Crystal record: CsY2TlS4 (P-6m2)

This crystal was derived from CsY2TlSe4 (P-6m2) by replacing Se by S.

HSE06: hybrid DFT (VASP), gave the structure
r2SCAN: meta-GGA DFT (VASP), relaxed for itself
PET-MAD-S 1.6: machine-learned potential, relaxed for itself
DSH: dielectric-dependent hybrid DFT (VASP), at the HSE06 geometry

Computing times, on virtual CPUs of a shared AMD EPYC server
Method | k-points | One run
HSE06 (VASP) | 4×4×1 | 6.2 min on 4 CPUs
r2SCAN (VASP) | 7×7×2 | 4.3 min on 1 CPU
DSH (VASP) | 4×4×1 | 5 min on 4 CPUs
PET-MAD-S 1.6 | n/a | under 1 s on 1 CPU
One run is the wall time to compute the 8-atom cell from scratch, at fixed geometry with those k-points, plus any analysis of its bands, orbitals and charges, which differs between methods. One run of DSH (VASP) leaves out the run for its permittivity. Semilocal runs correct the energies, forces and stresses of HSE06 (VASP) for a coarse k-mesh, and a single run's time leaves them out.

The DSH k-mesh misses a band edge, which was reached by a step of 0.23 eV along the r2SCAN bands. Spin-orbit coupling is left out of the properties listed below, though the crystal holds Tl. The formation energy's elemental references include the S8 molecule. DSH is the doubly screened hybrid on PBE, with full exact exchange at short range, a share 1/ε∞ at long range, and a range that follows from the valence electrons' density. By the cell's electronic permittivity in PBEsol, 1/ε∞ is 16.4%. The HSE06 k-mesh is coarse, which can put its gap about 0.05 eV off.

Hexagonal, P-6m2 (No. 187), with a = 4.048 Å, c = 15.526 Å
S 2i (2/3, 1/3, 0.3537), 2g (0, 0, 0.1645)
Y 2h (1/3, 2/3, 0.2593)
Cs 1e (2/3, 1/3, 0)
Tl 1b (0, 0, 1/2)

Cs has 6 S at 3.46 Å; Y has 6 S at 2.76 Å; Tl has 6 S at 3.26 Å.

At 0 K, SG4 in the program VASP finds no imaginary vibration at the zone centre.

Property | Method and value
Band gap (eV) | HSE06 gives 2.72, r2SCAN gives 2.24, DSH gives 3.13
Formation energy (eV/atom) | HSE06 gives −1.844, r2SCAN gives −1.953, PET-MAD-S 1.6 gives −1.983
Volume per atom (Å³) | HSE06 gives 27.54, r2SCAN gives 27.62, PET-MAD-S 1.6 gives 27.67
Bulk modulus (GPa) | PET-MAD-S 1.6 gives 45
Harmonic-mean electron mass (m_e) | r2SCAN gives 0.774
Harmonic-mean hole mass (m_e) | r2SCAN gives 0.83
Shear modulus (GPa) | PET-MAD-S 1.6 gives 27
Debye temperature from elasticity (K) | PET-MAD-S 1.6 gives 258

In HSE06 the gap is indirect; the conduction edge is mainly Y d.